Relaxed structures: Pb3ZnSTe3

In Pb3ZnSTe3, one S atom in 4 was replaced by Cl or Br. All runs used one cell of 32 atoms, in which the atoms and the lattice relaxed.

Cl substituting for S in Pb3ZnSTe3 (Amm2), 1 in 4, relaxed in r2SCAN:
{"group": "Imm2", "cell": {"a": 11.907, "b": 17.912, "c": 9.825}, "sites": [["Cl", "2a", 0, 0, 0.4361], ["Pb", "4c", 0.2291, 0.5, 0.5108], ["Pb", "4c", 0.2357, 0, 0.5106], ["Pb", "4d", 0, 0.1408, 0.2526], ["Pb", "4d", 0, 0.3801, 0.2594], ["Pb", "8e", 0.2271, 0.25, 0.5079], ["S", "2b", 0, 0.5, 0.4339], ["S", "4d", 0, 0.2567, 0.4309], ["Te", "2a", 0, 0, 0.9992], ["Te", "2b", 0, 0.5, 0.9865], ["Te", "4d", 0, 0.2471, 0.9922], ["Te", "8e", 0.2116, 0.1243, 0.7302], ["Te", "8e", 0.2126, 0.3738, 0.7319], ["Zn", "4d", 0, 0.1211, 0.8417], ["Zn", "4d", 0, 0.3735, 0.834]]}

Cl substituting for S in Pb3ZnSTe3 (Amm2), 1 in 4, relaxed in PBEsol:
{"group": "Imm2", "cell": {"a": 11.807, "b": 17.727, "c": 9.521}, "sites": [["Cl", "2a", 0, 0, 0.4423], ["Pb", "4c", 0.2311, 0.5, 0.5022], ["Pb", "4c", 0.2377, 0, 0.5041], ["Pb", "4d", 0, 0.1391, 0.2551], ["Pb", "4d", 0, 0.3793, 0.2597], ["Pb", "8e", 0.2297, 0.2501, 0.5013], ["S", "2b", 0, 0.5, 0.4399], ["S", "4d", 0, 0.2563, 0.4379], ["Te", "2a", 0, 0, 0.0038], ["Te", "2b", 0, 0.5, 0.9866], ["Te", "4d", 0, 0.2483, 0.9933], ["Te", "8e", 0.2147, 0.1245, 0.7342], ["Te", "8e", 0.2166, 0.3744, 0.7349], ["Zn", "4d", 0, 0.1213, 0.8407], ["Zn", "4d", 0, 0.3736, 0.8298]]}

Cl substituting for S in Pb3ZnSTe3 (Amm2), 1 in 4, relaxed in HSE06:
{"group": "Imm2", "cell": {"a": 11.918, "b": 17.971, "c": 9.752}, "sites": [["Cl", "2a", 0, 0, 0.4383], ["Pb", "4c", 0.2296, 0.5, 0.5108], ["Pb", "4c", 0.2362, 0, 0.511], ["Pb", "4d", 0, 0.1406, 0.251], ["Pb", "4d", 0, 0.3798, 0.2603], ["Pb", "8e", 0.2274, 0.25, 0.5076], ["S", "2b", 0, 0.5, 0.4351], ["S", "4d", 0, 0.256, 0.4307], ["Te", "2a", 0, 0, 0.9993], ["Te", "2b", 0, 0.5, 0.9874], ["Te", "4d", 0, 0.2475, 0.9926], ["Te", "8e", 0.2137, 0.1245, 0.7308], ["Te", "8e", 0.215, 0.3738, 0.7328], ["Zn", "4d", 0, 0.1214, 0.8404], ["Zn", "4d", 0, 0.374, 0.8307]]}

Br substituting for S in Pb3ZnSTe3 (Amm2), 1 in 4, relaxed in r2SCAN:
{"group": "Imm2", "cell": {"a": 11.959, "b": 17.935, "c": 9.832}, "sites": [["Br", "2a", 0, 0, 0.4399], ["Pb", "4c", 0.2293, 0.5, 0.5105], ["Pb", "4c", 0.241, 0, 0.5157], ["Pb", "4d", 0, 0.1431, 0.249], ["Pb", "4d", 0, 0.3801, 0.2603], ["Pb", "8e", 0.227, 0.25, 0.5081], ["S", "2b", 0, 0.5, 0.4345], ["S", "4d", 0, 0.2568, 0.4312], ["Te", "2a", 0, 0, 0.9982], ["Te", "2b", 0, 0.5, 0.9848], ["Te", "4d", 0, 0.2482, 0.9891], ["Te", "8e", 0.2124, 0.1249, 0.7322], ["Te", "8e", 0.2126, 0.374, 0.7312], ["Zn", "4d", 0, 0.1211, 0.8416], ["Zn", "4d", 0, 0.3739, 0.8309]]}

Br substituting for S in Pb3ZnSTe3 (Amm2), 1 in 4, relaxed in PBEsol:
{"group": "Imm2", "cell": {"a": 11.863, "b": 17.749, "c": 9.51}, "sites": [["Br", "2a", 0, 0, 0.45], ["Pb", "4c", 0.2312, 0.5, 0.5022], ["Pb", "4c", 0.2431, 0, 0.5077], ["Pb", "4d", 0, 0.141, 0.2518], ["Pb", "4d", 0, 0.3793, 0.2603], ["Pb", "8e", 0.2296, 0.2502, 0.5015], ["S", "2b", 0, 0.5, 0.441], ["S", "4d", 0, 0.2565, 0.4383], ["Te", "2a", 0, 0, 0.0028], ["Te", "2b", 0, 0.5, 0.9847], ["Te", "4d", 0, 0.2492, 0.9901], ["Te", "8e", 0.2154, 0.125, 0.7356], ["Te", "8e", 0.217, 0.3746, 0.7349], ["Zn", "4d", 0, 0.1213, 0.8399], ["Zn", "4d", 0, 0.3741, 0.8264]]}

Br substituting for S in Pb3ZnSTe3 (Amm2), 1 in 4, relaxed in HSE06:
{"group": "Imm2", "cell": {"a": 11.964, "b": 18.004, "c": 9.758}, "sites": [["Br", "2a", 0, 0, 0.4415], ["Pb", "4c", 0.2297, 0.5, 0.5104], ["Pb", "4c", 0.2415, 0, 0.5158], ["Pb", "4d", 0, 0.1426, 0.2483], ["Pb", "4d", 0, 0.3798, 0.2611], ["Pb", "8e", 0.2274, 0.2501, 0.5077], ["S", "2b", 0, 0.5, 0.4353], ["S", "4d", 0, 0.2562, 0.4309], ["Te", "2a", 0, 0, 0.9989], ["Te", "2b", 0, 0.5, 0.9856], ["Te", "4d", 0, 0.2484, 0.9897], ["Te", "8e", 0.2144, 0.125, 0.7324], ["Te", "8e", 0.2149, 0.374, 0.7317], ["Zn", "4d", 0, 0.1213, 0.8408], ["Zn", "4d", 0, 0.3742, 0.8287]]}
